Relaxed structures: CrAlF6

In CrAlF6, one Al atom in 6 was replaced by Zn, In or Hg. All runs used one cell of 48 atoms, in which the atoms and the lattice relaxed.

CrAlF6 (P-31c), spin-polarized, relaxed in r2SCAN:
{"group": "P-31c", "cell": {"a": 4.728, "c": 8.716}, "sites": [["Al", "2c", "1/3", "2/3", 0.25], ["Cr", "2b", 0, 0, 0], ["F", "12i", 0.0355, 0.346, 0.1278]]}

CrAlF6 (P-31c), spin-polarized, relaxed in PBEsol:
{"group": "P-31c", "cell": {"a": 4.746, "c": 8.711}, "sites": [["Al", "2d", "1/3", "2/3", 0.75], ["Cr", "2b", 0, 0, 0], ["F", "12i", 0.0365, 0.3449, 0.6271]]}

CrAlF6 (P-31c), spin-polarized, relaxed in r2SCAN+rVV10:
{"group": "P-31c", "cell": {"a": 4.692, "c": 8.696}, "sites": [["Al", "2d", "1/3", "2/3", 0.75], ["Cr", "2b", 0, 0, 0], ["F", "12i", 0.0312, 0.3458, 0.628]]}

Zn substituting for Al in CrAlF6 (P-31c), 1 in 6, spin-polarized, relaxed in r2SCAN:
{"group": "R32", "cell": {"a": 8.225, "c": 26.304}, "sites": [["Al", "6c", 0, 0, 0.3338], ["Al", "9e", 0, 0.3353, 0.5], ["Cr", "18f", 0.0022, 0.6641, 0.0838], ["F", "18f", 0.0838, 0.8796, 0.7074], ["F", "18f", 0.0881, 0.5399, 0.5409], ["F", "18f", 0.0915, 0.541, 0.2063], ["F", "18f", 0.0925, 0.5376, 0.8738], ["F", "18f", 0.0947, 0.8896, 0.3749], ["F", "18f", 0.0994, 0.8747, 0.0444], ["Zn", "3a", 0, 0, 0]]}

Zn substituting for Al in CrAlF6 (P-31c), 1 in 6, spin-polarized, relaxed in PBEsol:
{"group": "R32", "cell": {"a": 8.261, "c": 26.294}, "sites": [["Al", "6c", 0, 0, 0.3338], ["Al", "9e", 0, 0.3354, 0.5], ["Cr", "18f", 0.0022, 0.6639, 0.0839], ["F", "18f", 0.0823, 0.8784, 0.7075], ["F", "18f", 0.0868, 0.54, 0.5411], ["F", "18f", 0.0903, 0.5409, 0.2064], ["F", "18f", 0.0916, 0.5373, 0.874], ["F", "18f", 0.0937, 0.8887, 0.3752], ["F", "18f", 0.0975, 0.8729, 0.0445], ["Zn", "3a", 0, 0, 0]]}

Zn substituting for Al in CrAlF6 (P-31c), 1 in 6, spin-polarized, relaxed in r2SCAN+rVV10:
{"group": "R32", "cell": {"a": 8.156, "c": 26.237}, "sites": [["Al", "6c", 0, 0, 0.1662], ["Al", "9d", 0, 0.3353, 0], ["Cr", "18f", 0.0021, 0.671, 0.9171], ["F", "18f", 0.0873, 0.8811, 0.2073], ["F", "18f", 0.0914, 0.5416, 0.0408], ["F", "18f", 0.0944, 0.5427, 0.7062], ["F", "18f", 0.0952, 0.5393, 0.3738], ["F", "18f", 0.0972, 0.8904, 0.8747], ["F", "18f", 0.1032, 0.8771, 0.5444], ["Zn", "3b", 0, 0, 0.5]]}

In substituting for Al in CrAlF6 (P-31c), 1 in 6, spin-polarized, relaxed in r2SCAN:
{"group": "R32", "cell": {"a": 8.27, "c": 26.477}, "sites": [["Al", "6c", 0, 0, 0.334], ["Al", "9e", 0, 0.3372, 0.5], ["Cr", "18f", 0.0027, 0.6586, 0.0851], ["F", "18f", 0.0801, 0.8764, 0.7069], ["F", "18f", 0.0863, 0.5406, 0.5409], ["F", "18f", 0.0909, 0.5397, 0.2055], ["F", "18f", 0.0956, 0.5359, 0.8736], ["F", "18f", 0.096, 0.8923, 0.3752], ["F", "18f", 0.1021, 0.56, 0.7121], ["In", "3a", 0, 0, 0]]}

In substituting for Al in CrAlF6 (P-31c), 1 in 6, spin-polarized, relaxed in PBEsol:
{"group": "R32", "cell": {"a": 8.303, "c": 26.443}, "sites": [["Al", "6c", 0, 0, 0.334], ["Al", "9e", 0, 0.3371, 0.5], ["Cr", "18f", 0.0027, 0.6587, 0.0851], ["F", "18f", 0.0787, 0.8752, 0.7071], ["F", "18f", 0.0851, 0.5405, 0.5412], ["F", "18f", 0.0898, 0.5399, 0.2057], ["F", "18f", 0.0946, 0.5359, 0.8738], ["F", "18f", 0.0951, 0.8914, 0.3755], ["F", "18f", 0.1018, 0.5607, 0.7121], ["In", "3a", 0, 0, 0]]}

In substituting for Al in CrAlF6 (P-31c), 1 in 6, spin-polarized, relaxed in r2SCAN+rVV10:
{"group": "R32", "cell": {"a": 8.203, "c": 26.416}, "sites": [["Al", "6c", 0, 0, 0.3339], ["Al", "9e", 0, 0.3372, 0.5], ["Cr", "18f", 0.0027, 0.6588, 0.0851], ["F", "18f", 0.0835, 0.8779, 0.7069], ["F", "18f", 0.0895, 0.5424, 0.5408], ["F", "18f", 0.0937, 0.5412, 0.2054], ["F", "18f", 0.0983, 0.8931, 0.375], ["F", "18f", 0.0984, 0.5375, 0.8736], ["F", "18f", 0.1006, 0.5564, 0.7121], ["In", "3a", 0, 0, 0]]}

Hg substituting for Al in CrAlF6 (P-31c), 1 in 6, spin-polarized, relaxed in r2SCAN:
{"group": "R32", "cell": {"a": 8.284, "c": 26.6}, "sites": [["Al", "6c", 0, 0, 0.3342], ["Al", "9e", 0, 0.3377, 0.5], ["Cr", "18f", 0.0045, 0.6587, 0.0853], ["F", "18f", 0.0754, 0.8725, 0.707], ["F", "18f", 0.0847, 0.541, 0.5409], ["F", "18f", 0.0868, 0.549, 0.7151], ["F", "18f", 0.0918, 0.5421, 0.2044], ["F", "18f", 0.0949, 0.5344, 0.8738], ["F", "18f", 0.0968, 0.8939, 0.3756], ["Hg", "3a", 0, 0, 0]]}

Hg substituting for Al in CrAlF6 (P-31c), 1 in 6, spin-polarized, relaxed in PBEsol:
{"group": "R32", "cell": {"a": 8.328, "c": 26.561}, "sites": [["Al", "6c", 0, 0, 0.3343], ["Al", "9e", 0, 0.3381, 0.5], ["Cr", "18f", 0.005, 0.6583, 0.0853], ["F", "18f", 0.0725, 0.8705, 0.7072], ["F", "18f", 0.083, 0.5408, 0.5413], ["F", "18f", 0.0859, 0.5511, 0.7149], ["F", "18f", 0.0907, 0.5422, 0.2045], ["F", "18f", 0.0941, 0.5342, 0.8739], ["F", "18f", 0.0965, 0.8939, 0.376], ["Hg", "3a", 0, 0, 0]]}

Hg substituting for Al in CrAlF6 (P-31c), 1 in 6, spin-polarized, relaxed in r2SCAN+rVV10:
{"group": "R32", "cell": {"a": 8.212, "c": 26.549}, "sites": [["Al", "6c", 0, 0, 0.3341], ["Al", "9e", 0, 0.3376, 0.5], ["Cr", "18f", 0.0045, 0.6593, 0.0853], ["F", "18f", 0.0794, 0.8741, 0.7069], ["F", "18f", 0.0862, 0.5453, 0.7153], ["F", "18f", 0.0882, 0.5429, 0.5407], ["F", "18f", 0.0947, 0.5437, 0.2043], ["F", "18f", 0.0976, 0.5359, 0.8739], ["F", "18f", 0.0986, 0.894, 0.3754], ["Hg", "3a", 0, 0, 0]]}
